Relaxed structures: Ni3Ga7

In Ni3Ga7, one Ni atom in 12 was replaced by Fe, Pd or Pt. All runs used one cell of 40 atoms, in which the atoms and the lattice relaxed.

Ni3Ga7 (Im-3m), relaxed in HSE06:
{"group": "Im-3m", "cell": {"a": 8.379}, "sites": [["Ga", "12d", 0, 0.25, 0.5], ["Ga", "16f", 0.1609, 0.1609, 0.1609], ["Ni", "12e", 0, 0, 0.3501]]}

Ni3Ga7 (Im-3m), relaxed in HSE12s:
{"group": "Im-3m", "cell": {"a": 8.364}, "sites": [["Ga", "12d", 0, 0.25, 0.5], ["Ga", "16f", 0.1608, 0.1608, 0.1608], ["Ni", "12e", 0, 0, 0.3499]]}

Fe substituting for Ni in Ni3Ga7 (Im-3m), 1 in 12, relaxed in r2SCAN:
{"group": "P4mm", "cell": {"a": 8.375, "c": 8.351}, "sites": [["Fe", "1a", 0, 0, 0.3566], ["Ga", "2c", 0, 0.5, 0.2503], ["Ga", "2c", 0, 0.5, 0.7478], ["Ga", "4d", 0.1581, 0.1581, 0.1641], ["Ga", "4d", 0.1605, 0.1605, 0.8417], ["Ga", "4d", 0.338, 0.338, 0.6615], ["Ga", "4d", 0.3402, 0.3402, 0.3392], ["Ga", "4e", 0, 0.2507, 0.4916], ["Ga", "4f", 0.2501, 0.5, 0.0006], ["Ni", "1a", 0, 0, 0.6529], ["Ni", "1b", 0.5, 0.5, 0.1498], ["Ni", "1b", 0.5, 0.5, 0.8502], ["Ni", "4e", 0, 0.3513, 0.9998], ["Ni", "4f", 0.1505, 0.5, 0.5001]]}

Fe substituting for Ni in Ni3Ga7 (Im-3m), 1 in 12, relaxed in PBEsol:
{"group": "P4mm", "cell": {"a": 8.349, "c": 8.327}, "sites": [["Fe", "1a", 0, 0, 0.3546], ["Ga", "2c", 0, 0.5, 0.2505], ["Ga", "2c", 0, 0.5, 0.748], ["Ga", "4d", 0.1584, 0.1584, 0.1637], ["Ga", "4d", 0.161, 0.161, 0.8411], ["Ga", "4d", 0.338, 0.338, 0.6614], ["Ga", "4d", 0.3398, 0.3398, 0.3389], ["Ga", "4e", 0, 0.25, 0.4932], ["Ga", "4f", 0.25, 0.5, 0.0004], ["Ni", "1a", 0, 0, 0.6538], ["Ni", "1b", 0.5, 0.5, 0.1497], ["Ni", "1b", 0.5, 0.5, 0.8499], ["Ni", "4e", 0, 0.3509, 0.9999], ["Ni", "4f", 0.1507, 0.5, 0.5001]]}

Fe substituting for Ni in Ni3Ga7 (Im-3m), 1 in 12, relaxed in r2SCAN+rVV10:
{"group": "P4mm", "cell": {"a": 8.344, "c": 8.32}, "sites": [["Fe", "1a", 0, 0, 0.3561], ["Ga", "2c", 0, 0.5, 0.2503], ["Ga", "2c", 0, 0.5, 0.7479], ["Ga", "4d", 0.1583, 0.1583, 0.1639], ["Ga", "4d", 0.1606, 0.1606, 0.8415], ["Ga", "4d", 0.338, 0.338, 0.6615], ["Ga", "4d", 0.34, 0.34, 0.3391], ["Ga", "4e", 0, 0.2506, 0.4921], ["Ga", "4f", 0.2501, 0.5, 0.0006], ["Ni", "1a", 0, 0, 0.653], ["Ni", "1b", 0.5, 0.5, 0.1499], ["Ni", "1b", 0.5, 0.5, 0.8501], ["Ni", "4e", 0, 0.3511, 0.9998], ["Ni", "4f", 0.1506, 0.5, 0.5001]]}

Fe substituting for Ni in Ni3Ga7 (Im-3m), 1 in 12, relaxed in HSE06:
{"group": "P4mm", "cell": {"a": 8.394, "c": 8.373}, "sites": [["Fe", "1a", 0, 0, 0.3591], ["Ga", "2c", 0, 0.5, 0.2499], ["Ga", "2c", 0, 0.5, 0.7473], ["Ga", "4d", 0.1575, 0.1575, 0.1654], ["Ga", "4d", 0.1603, 0.1603, 0.843], ["Ga", "4d", 0.3379, 0.3379, 0.661], ["Ga", "4d", 0.3405, 0.3405, 0.3386], ["Ga", "4e", 0, 0.2507, 0.4907], ["Ga", "4f", 0.2503, 0.5, 0.0009], ["Ni", "1a", 0, 0, 0.6528], ["Ni", "1b", 0.5, 0.5, 0.1493], ["Ni", "1b", 0.5, 0.5, 0.8498], ["Ni", "4e", 0, 0.3516, 0.9994], ["Ni", "4f", 0.1505, 0.5, 0.4997]]}

Fe substituting for Ni in Ni3Ga7 (Im-3m), 1 in 12, relaxed in HSE12s:
{"group": "P4mm", "cell": {"a": 8.383, "c": 8.357}, "sites": [["Fe", "1a", 0, 0, 0.3631], ["Ga", "2c", 0, 0.5, 0.2491], ["Ga", "2c", 0, 0.5, 0.7474], ["Ga", "4d", 0.1579, 0.1579, 0.165], ["Ga", "4d", 0.1602, 0.1602, 0.8428], ["Ga", "4d", 0.3383, 0.3383, 0.6609], ["Ga", "4d", 0.3402, 0.3402, 0.3383], ["Ga", "4e", 0, 0.253, 0.4926], ["Ga", "4f", 0.2503, 0.5, 0.0009], ["Ni", "1a", 0, 0, 0.6506], ["Ni", "1b", 0.5, 0.5, 0.1499], ["Ni", "1b", 0.5, 0.5, 0.8496], ["Ni", "4e", 0, 0.3514, 0.9985], ["Ni", "4f", 0.151, 0.5, 0.4994]]}

Pd substituting for Ni in Ni3Ga7 (Im-3m), 1 in 12, relaxed in r2SCAN:
{"group": "P4mm", "cell": {"a": 8.38, "c": 8.426}, "sites": [["Ga", "2c", 0, 0.5, 0.2503], ["Ga", "2c", 0, 0.5, 0.7502], ["Ga", "4d", 0.1619, 0.1619, 0.8375], ["Ga", "4d", 0.1664, 0.1664, 0.1518], ["Ga", "4d", 0.3386, 0.3386, 0.3389], ["Ga", "4d", 0.3397, 0.3397, 0.6605], ["Ga", "4e", 0, 0.2539, 0.515], ["Ga", "4f", 0.2506, 0.5, 0.9991], ["Ni", "1a", 0, 0, 0.6545], ["Ni", "1b", 0.5, 0.5, 0.1498], ["Ni", "1b", 0.5, 0.5, 0.8499], ["Ni", "4e", 0, 0.3515, 0.9978], ["Ni", "4f", 0.1506, 0.5, 0.4995], ["Pd", "1a", 0, 0, 0.3448]]}

Pd substituting for Ni in Ni3Ga7 (Im-3m), 1 in 12, relaxed in PBEsol:
{"group": "P4mm", "cell": {"a": 8.356, "c": 8.394}, "sites": [["Ga", "2c", 0, 0.5, 0.2503], ["Ga", "2c", 0, 0.5, 0.7501], ["Ga", "4d", 0.1619, 0.1619, 0.8375], ["Ga", "4d", 0.1666, 0.1666, 0.1527], ["Ga", "4d", 0.3385, 0.3385, 0.3391], ["Ga", "4d", 0.3394, 0.3394, 0.6611], ["Ga", "4e", 0, 0.2538, 0.5128], ["Ga", "4f", 0.2505, 0.5, 0.999], ["Ni", "1a", 0, 0, 0.6548], ["Ni", "1b", 0.5, 0.5, 0.1502], ["Ni", "1b", 0.5, 0.5, 0.8499], ["Ni", "4e", 0, 0.3512, 0.9979], ["Ni", "4f", 0.1509, 0.5, 0.4998], ["Pd", "1a", 0, 0, 0.3447]]}

Pd substituting for Ni in Ni3Ga7 (Im-3m), 1 in 12, relaxed in r2SCAN+rVV10:
{"group": "P4mm", "cell": {"a": 8.35, "c": 8.393}, "sites": [["Ga", "2c", 0, 0.5, 0.2502], ["Ga", "2c", 0, 0.5, 0.7501], ["Ga", "4d", 0.1619, 0.1619, 0.8375], ["Ga", "4d", 0.1664, 0.1664, 0.152], ["Ga", "4d", 0.3385, 0.3385, 0.3389], ["Ga", "4d", 0.3396, 0.3396, 0.6606], ["Ga", "4e", 0, 0.2539, 0.5148], ["Ga", "4f", 0.2506, 0.5, 0.999], ["Ni", "1a", 0, 0, 0.6548], ["Ni", "1b", 0.5, 0.5, 0.1499], ["Ni", "1b", 0.5, 0.5, 0.8498], ["Ni", "4e", 0, 0.3514, 0.9978], ["Ni", "4f", 0.1507, 0.5, 0.4995], ["Pd", "1a", 0, 0, 0.3449]]}

Pd substituting for Ni in Ni3Ga7 (Im-3m), 1 in 12, relaxed in HSE06:
{"group": "P4mm", "cell": {"a": 8.402, "c": 8.443}, "sites": [["Ga", "2c", 0, 0.5, 0.2504], ["Ga", "2c", 0, 0.5, 0.7503], ["Ga", "4d", 0.1615, 0.1615, 0.8376], ["Ga", "4d", 0.166, 0.166, 0.1522], ["Ga", "4d", 0.3388, 0.3388, 0.3395], ["Ga", "4d", 0.3398, 0.3398, 0.6608], ["Ga", "4e", 0, 0.2539, 0.5131], ["Ga", "4f", 0.2504, 0.5, 0.9987], ["Ni", "1a", 0, 0, 0.6543], ["Ni", "1b", 0.5, 0.5, 0.1498], ["Ni", "1b", 0.5, 0.5, 0.8502], ["Ni", "4e", 0, 0.3515, 0.998], ["Ni", "4f", 0.1506, 0.5, 0.4999], ["Pd", "1a", 0, 0, 0.3451]]}

Pd substituting for Ni in Ni3Ga7 (Im-3m), 1 in 12, relaxed in HSE12s:
{"group": "P4mm", "cell": {"a": 8.387, "c": 8.427}, "sites": [["Ga", "2c", 0, 0.5, 0.2504], ["Ga", "2c", 0, 0.5, 0.7504], ["Ga", "4d", 0.1614, 0.1614, 0.8376], ["Ga", "4d", 0.166, 0.166, 0.152], ["Ga", "4d", 0.3389, 0.3389, 0.3396], ["Ga", "4d", 0.3398, 0.3398, 0.6606], ["Ga", "4e", 0, 0.2542, 0.5132], ["Ga", "4f", 0.2504, 0.5, 0.9987], ["Ni", "1a", 0, 0, 0.6546], ["Ni", "1b", 0.5, 0.5, 0.15], ["Ni", "1b", 0.5, 0.5, 0.8499], ["Ni", "4e", 0, 0.3512, 0.998], ["Ni", "4f", 0.1508, 0.5, 0.5], ["Pd", "1a", 0, 0, 0.3452]]}

Pt substituting for Ni in Ni3Ga7 (Im-3m), 1 in 12, relaxed in r2SCAN:
{"group": "P4mm", "cell": {"a": 8.388, "c": 8.419}, "sites": [["Ga", "2c", 0, 0.5, 0.2505], ["Ga", "2c", 0, 0.5, 0.7499], ["Ga", "4d", 0.1617, 0.1617, 0.8383], ["Ga", "4d", 0.1669, 0.1669, 0.1527], ["Ga", "4d", 0.3393, 0.3393, 0.6603], ["Ga", "4d", 0.3394, 0.3394, 0.3385], ["Ga", "4e", 0, 0.2547, 0.5136], ["Ga", "4f", 0.2503, 0.5, 0.9988], ["Ni", "1a", 0, 0, 0.6564], ["Ni", "1b", 0.5, 0.5, 0.1484], ["Ni", "1b", 0.5, 0.5, 0.8495], ["Ni", "4e", 0, 0.3517, 0.9981], ["Ni", "4f", 0.151, 0.5, 0.4996], ["Pt", "1a", 0, 0, 0.3453]]}

Pt substituting for Ni in Ni3Ga7 (Im-3m), 1 in 12, relaxed in PBEsol:
{"group": "P4mm", "cell": {"a": 8.363, "c": 8.392}, "sites": [["Ga", "2c", 0, 0.5, 0.2504], ["Ga", "2c", 0, 0.5, 0.7499], ["Ga", "4d", 0.1619, 0.1619, 0.8381], ["Ga", "4d", 0.1672, 0.1672, 0.153], ["Ga", "4d", 0.3391, 0.3391, 0.6609], ["Ga", "4d", 0.3391, 0.3391, 0.3388], ["Ga", "4e", 0, 0.2547, 0.5122], ["Ga", "4f", 0.2503, 0.5, 0.9988], ["Ni", "1a", 0, 0, 0.6563], ["Ni", "1b", 0.5, 0.5, 0.1491], ["Ni", "1b", 0.5, 0.5, 0.8496], ["Ni", "4e", 0, 0.3514, 0.9981], ["Ni", "4f", 0.1512, 0.5, 0.4998], ["Pt", "1a", 0, 0, 0.3449]]}

Pt substituting for Ni in Ni3Ga7 (Im-3m), 1 in 12, relaxed in r2SCAN+rVV10:
{"group": "P4mm", "cell": {"a": 8.357, "c": 8.388}, "sites": [["Ga", "2c", 0, 0.5, 0.2504], ["Ga", "2c", 0, 0.5, 0.7498], ["Ga", "4d", 0.1618, 0.1618, 0.8383], ["Ga", "4d", 0.167, 0.167, 0.1528], ["Ga", "4d", 0.3392, 0.3392, 0.6603], ["Ga", "4d", 0.3393, 0.3393, 0.3385], ["Ga", "4e", 0, 0.2548, 0.5137], ["Ga", "4f", 0.2503, 0.5, 0.9987], ["Ni", "1a", 0, 0, 0.6565], ["Ni", "1b", 0.5, 0.5, 0.1485], ["Ni", "1b", 0.5, 0.5, 0.8494], ["Ni", "4e", 0, 0.3516, 0.9981], ["Ni", "4f", 0.151, 0.5, 0.4995], ["Pt", "1a", 0, 0, 0.3453]]}

Pt substituting for Ni in Ni3Ga7 (Im-3m), 1 in 12, relaxed in HSE06:
{"group": "P4mm", "cell": {"a": 8.409, "c": 8.436}, "sites": [["Ga", "2c", 0, 0.5, 0.2506], ["Ga", "2c", 0, 0.5, 0.7498], ["Ga", "4d", 0.1614, 0.1614, 0.8387], ["Ga", "4d", 0.1664, 0.1664, 0.1533], ["Ga", "4d", 0.3393, 0.3393, 0.6604], ["Ga", "4d", 0.3396, 0.3396, 0.3389], ["Ga", "4e", 0, 0.2549, 0.5113], ["Ga", "4f", 0.2501, 0.5, 0.9988], ["Ni", "1a", 0, 0, 0.6565], ["Ni", "1b", 0.5, 0.5, 0.1482], ["Ni", "1b", 0.5, 0.5, 0.8497], ["Ni", "4e", 0, 0.3517, 0.9983], ["Ni", "4f", 0.151, 0.5, 0.4999], ["Pt", "1a", 0, 0, 0.3461]]}

Pt substituting for Ni in Ni3Ga7 (Im-3m), 1 in 12, relaxed in HSE12s:
{"group": "P4mm", "cell": {"a": 8.394, "c": 8.42}, "sites": [["Ga", "2c", 0, 0.5, 0.2506], ["Ga", "2c", 0, 0.5, 0.7499], ["Ga", "4d", 0.1613, 0.1613, 0.8387], ["Ga", "4d", 0.1663, 0.1663, 0.1533], ["Ga", "4d", 0.3393, 0.3393, 0.6603], ["Ga", "4d", 0.3397, 0.3397, 0.3389], ["Ga", "4e", 0, 0.2551, 0.5113], ["Ga", "4f", 0.2501, 0.5, 0.9987], ["Ni", "1a", 0, 0, 0.6567], ["Ni", "1b", 0.5, 0.5, 0.1484], ["Ni", "1b", 0.5, 0.5, 0.8494], ["Ni", "4e", 0, 0.3515, 0.9983], ["Ni", "4f", 0.1512, 0.5, 0.5], ["Pt", "1a", 0, 0, 0.3464]]}
